Crystal record: Ba2TiO2S2 (P21/m)

This crystal was modelled from Ba2GeO2S2 (P21/m) by replacing Ge by Ti.

Structure relaxed by r2SCAN in the program VASP. Also run on that structure: G0W0@r2SCAN (VASP). Relaxed separately: PBEsol (VASP).

Computing times, on virtual CPUs of a shared Intel Xeon server
Method | k-points | One run
r2SCAN (VASP) | 4×4×3 | 4.6 min on 6 CPUs
PBEsol (VASP) | 4×4×3 | 6.4 min on 2 CPUs
HSE06 (VASP) | 2×2×2 | 4.7 min on 12 CPUs
G0W0@r2SCAN (VASP) | 3×2×2 | 51 min on 16 CPUs
evGW0@r2SCAN (VASP) | 2×2×1 | 15 min on 16 CPUs
One run is the wall time to compute the 14-atom cell from scratch, at fixed geometry with those k-points, plus any analysis of its bands, orbitals and charges, which differs between methods.

An atom moved by 1.3 Å as the cell relaxed, so its bonds may not be those that it was built with. The cell's proportions changed by 44% as it relaxed. The G0W0@r2SCAN gap is rough, as its basis and k-mesh aren't fully converged. The formation energy's elemental references include the S8 molecule.

data_Ba2TiO2S2
_symmetry_space_group_name_H-M 'P21/m'
_symmetry_Int_Tables_number 11
_cell_length_a 6.51
_cell_length_b 5.988
_cell_length_c 8.648
_cell_angle_alpha 90
_cell_angle_beta 99.67
_cell_angle_gamma 90
loop_
_atom_site_label
_atom_site_fract_x
_atom_site_fract_y
_atom_site_fract_z
O1 0.4092 0.5165 0.3208
S1 0.1372 0.25 0.7126
S2 0.686 0.25 0.0285
Ti1 0.4987 0.75 0.2256
Ba1 0.1964 0.25 0.1108
Ba2 0.723 0.25 0.4421

At 0 K, the machine-learned potential MACE-MPA-0 finds no imaginary vibration in a supercell of 56 atoms.

Property | r2SCAN | G0W0@r2SCAN | PBEsol
Band gap (eV) | 2.87 | 4.59 | 2.40
Formation energy (eV/atom) | −2.770 | n/a | −2.540
Volume per atom (Å³) | 23.74 | n/a | 22.65
Harmonic-mean electron mass (m_e) | 1.973 | n/a | 1.760

In r2SCAN the gap is indirect; the valence edge is mainly S p; the conduction edge is mainly Ti d. The self-consistent evGW0@r2SCAN in the program VASP gives a band gap of 5.08 eV. mBJ in the program VASP has no result, as it failed a test of convergence.